Relaxed structures: Mg2Ag

The outermost plane of Mg on both faces of a (001) film of Mg2Ag was replaced by Li, Zn or Cd. The film has 6 atoms in its cell. They relaxed, at the in-plane lattice that an earlier step gave it.

A (001) film of Mg2Ag, about 10 Å thick, relaxed in PBEsol (GPAW):
6
Lattice="3.3224 0 0 0 3.3224 0 0 0 21.119" pbc="T T F"
Mg 1.661 1.661 6.394
Ag 0 0 7.914
Mg 1.661 1.661 9.511
Mg 0 0 11.608
Ag 1.661 1.661 13.205
Mg 0 0 14.725

A (001) film of Mg2Ag, about 10 Å thick, with Li for the outermost Mg, relaxed in PBEsol (GPAW):
6
Lattice="3.3224 0 0 0 3.3224 0 0 0 21.3337" pbc="T T F"
Li 1.661 1.661 6.643
Ag 0 0 8.125
Mg 1.661 1.661 9.651
Mg 0 0 11.683
Ag 1.661 1.661 13.208
Li 0 0 14.691

A (001) film of Mg2Ag, about 10 Å thick, with Li for the outermost Mg, relaxed in PBE+D4 (CP2K):
6
Lattice="3.3224 0 0 0 3.3224 0 0 0 21.3337" pbc="T T F"
Li 1.661 1.661 6.556
Ag 0 0 8.032
Mg 1.661 1.661 9.663
Mg 0 0 11.671
Ag 1.661 1.661 13.301
Li 0 0 14.778

A (001) film of Mg2Ag, about 10 Å thick, with Zn for the outermost Mg, relaxed in PBEsol (GPAW):
6
Lattice="3.3224 0 0 0 3.3224 0 0 0 21.3337" pbc="T T F"
Zn 1.661 1.661 6.713
Ag 0 0 7.863
Mg 1.661 1.661 9.597
Mg 0 0 11.737
Ag 1.661 1.661 13.47
Zn 0 0 14.621

A (001) film of Mg2Ag, about 10 Å thick, with Zn for the outermost Mg, relaxed in PBE+D4 (CP2K):
6
Lattice="3.3224 0 0 0 3.3224 0 0 0 21.3337" pbc="T T F"
Zn 1.661 1.661 6.584
Ag 0 0 7.833
Mg 1.661 1.661 9.593
Mg 0 0 11.741
Ag 1.661 1.661 13.5
Zn 0 0 14.749

A (001) film of Mg2Ag, about 10 Å thick, with Cd for the outermost Mg, relaxed in PBEsol (GPAW):
6
Lattice="3.3224 0 0 0 3.3224 0 0 0 21.3337" pbc="T T F"
Cd 1.661 1.661 6.456
Ag 0 0 8.036
Mg 1.661 1.661 9.617
Mg 0 0 11.717
Ag 1.661 1.661 13.298
Cd 0 0 14.878

A (001) film of Mg2Ag, about 10 Å thick, with Cd for the outermost Mg, relaxed in PBE+D4 (CP2K):
6
Lattice="3.3224 0 0 0 3.3224 0 0 0 21.3337" pbc="T T F"
Cd 1.661 1.661 6.299
Ag 0 0 8.005
Mg 1.661 1.661 9.662
Mg 0 0 11.672
Ag 1.661 1.661 13.329
Cd 0 0 15.034
